Relaxed structures: PtPd3Ag2

Films of PtPd3Ag2 were cut with (001) or (100) faces. Each has the bulk's composition, and bare surfaces. Indices refer to the conventional cell of the ordered crystal (P21/m). The in-plane lattice was held at the bulk's, and all atoms relaxed.

PtPd3Ag2 (P21/m), relaxed in PBEsol:
{"group": "P2_1/m", "cell": {"a": 7.937, "b": 2.754, "c": 8.365, "beta": 90.68}, "sites": [["Ag", "2e", 0.1275, 0.75, 0.083], ["Ag", "2e", 0.3738, 0.25, 0.5807], ["Pd", "2e", 0.1196, 0.75, 0.4135], ["Pd", "2e", 0.3744, 0.25, 0.2498], ["Pd", "2e", 0.3783, 0.25, 0.9145], ["Pt", "2e", 0.1282, 0.75, 0.7497]]}

The (001) surface of PtPd3Ag2 (P21/m), 8.4 Å film, relaxed in r2SCAN:
12
Lattice="8.0191 0 0 0 2.775 0 0 0 19.9809" pbc="T T F"
Ag 0.971 2.081 6.424
Pd 5.016 2.081 6.647
Pd 2.954 0.694 7.822
Pt 6.989 0.694 7.833
Pd 0.892 2.081 9.218
Ag 5.006 2.081 9.356
Ag 2.918 0.694 10.625
Pd 7.031 0.694 10.763
Pt 0.934 2.081 12.148
Pd 4.97 2.081 12.159
Pd 2.907 0.694 13.334
Ag 6.953 0.694 13.556

The (001) surface of PtPd3Ag2 (P21/m), 8.4 Å film, relaxed in PBEsol:
12
Lattice="7.9369 0 0 0 2.7543 0 0 0 19.9809" pbc="T T F"
Ag 0.953 2.066 6.467
Pd 4.95 2.066 6.673
Pd 2.918 0.689 7.848
Pt 6.912 0.689 7.86
Pd 0.89 2.066 9.237
Ag 4.947 2.066 9.358
Ag 2.895 0.689 10.623
Pd 6.952 0.689 10.744
Pt 0.931 2.066 12.121
Pd 4.924 2.066 12.133
Pd 2.892 0.689 13.308
Ag 6.89 0.689 13.514

The (100) surface of PtPd3Ag2 (P21/m), 7.9 Å film, relaxed in r2SCAN:
12
Lattice="2.775 0 0 0 8.4451 0 0 0 19.0298" pbc="T T F"
Ag 2.081 0.646 6.412
Pd 2.081 3.569 6.587
Pt 2.081 6.31 6.633
Pd 0.694 2.032 8.408
Pd 0.694 7.71 8.541
Ag 0.694 4.916 8.588
Ag 2.081 3.439 10.442
Pd 2.081 0.645 10.489
Pd 2.081 6.323 10.622
Pt 0.694 2.045 12.397
Pd 0.694 4.786 12.443
Ag 0.694 7.709 12.617

The (100) surface of PtPd3Ag2 (P21/m), 7.9 Å film, relaxed in PBEsol:
12
Lattice="2.7543 0 0 0 8.3646 0 0 0 19.0298" pbc="T T F"
Ag 2.066 0.633 6.449
Pd 2.066 3.516 6.625
Pt 2.066 6.238 6.654
Pd 0.689 2.007 8.429
Pd 0.689 7.634 8.547
Ag 0.689 4.866 8.594
Ag 2.066 3.409 10.436
Pd 2.066 0.642 10.483
Pd 2.066 6.268 10.601
Pt 0.689 2.037 12.376
Pd 0.689 4.76 12.405
Ag 0.689 7.643 12.581
